RuAl7 (P2/m)

RuAl7 was built from AgAl7 (P2/m) by replacing Ag by Ru.

Method
We optimised the atoms and lattice with plane-wave r2SCAN in our DFT code, keeping the symmetry. For comparison we relaxed it with the hybrid HSE06 (our DFT code) and PBEsol (our DFT code).

Computing times, on virtual CPUs of a shared AMD EPYC server
Method | k-points | One run
r2SCAN (our DFT code) | 8×13×4 | 41 s on 1 CPU
PBEsol (our DFT code) | 8×13×4 | 36 s on 1 CPU
SCAN (VASP) | 8×13×4 | not given
HSE06 (our DFT code) | 7×11×3 | 66 s on 2 CPUs
HSEsol+SOC (our DFT code) | 7×11×3 | 2.5 min on 12 CPUs
PBEsol+DMFT (w2dynamics) | 12×8×4 | not given
One run is the wall time to compute the 8-atom cell from scratch, at fixed geometry with those k-points, plus any analysis of its bands, orbitals and charges, which differs between methods. DMFT's k-points and times are for primitive cells, which can have fewer atoms, and one run covers its bands and all the iterations of its loop.

HSE06 tends to make a metal's bands too wide and its moments too large, so a GGA is often nearer to measurement. The density of states is a broadened average over interpolated bands, and can be 20% or more from the value at the Fermi level itself.

Structure
The crystal is monoclinic (P2/m). Its primitive cell in extended XYZ format, in Å:
8
Lattice="4.7054 0 0.0416 0 2.9104 0 -1.5646 0 8.8586" pbc="T T T"
Al 2.353 1.455 0.021
Al -0.782 1.455 4.429
Al 1.57 0 4.45
Al 0.016 0 6.686
Al 3.125 0 2.214
Al 0.718 1.455 2.069
Al 2.423 1.455 6.831
Ru 0 0 0

Properties
Formation energy (eV/atom): r2SCAN gives −0.181, HSE06 gives −0.202, PBEsol gives −0.159
Volume per atom (Å³): r2SCAN gives 15.19, HSE06 gives 15.34, PBEsol gives 15.27
Bulk modulus (GPa): PBEsol gives 109
Density of states at E_F (states/eV per atom): r2SCAN gives 0.36, HSE06 gives 0.34, PBEsol gives 0.39
Shear modulus (GPa): PBEsol gives 46
Debye temperature from elasticity (K): PBEsol gives 460

It has no band gap in r2SCAN, and the states at the Fermi level are mainly Al p and Ru d. It has none in HSE06 or HSEsol+SOC either. Dynamical mean-field theory (PBEsol+DMFT in w2dynamics; U = 4.7 eV and J = 0.62 eV on Ru d) describes the paramagnet at 600 K. Such results depend on U and J. The paramagnet is a Fermi liquid. It has a mass enhancement of 1.0 and no large unscreened d moment.

Stability
At 0 K, PBEsol finds an imaginary vibration in a supercell of 240 atoms, which may only come from too few k-points, though HSE06 finds no imaginary vibration at the zone centre.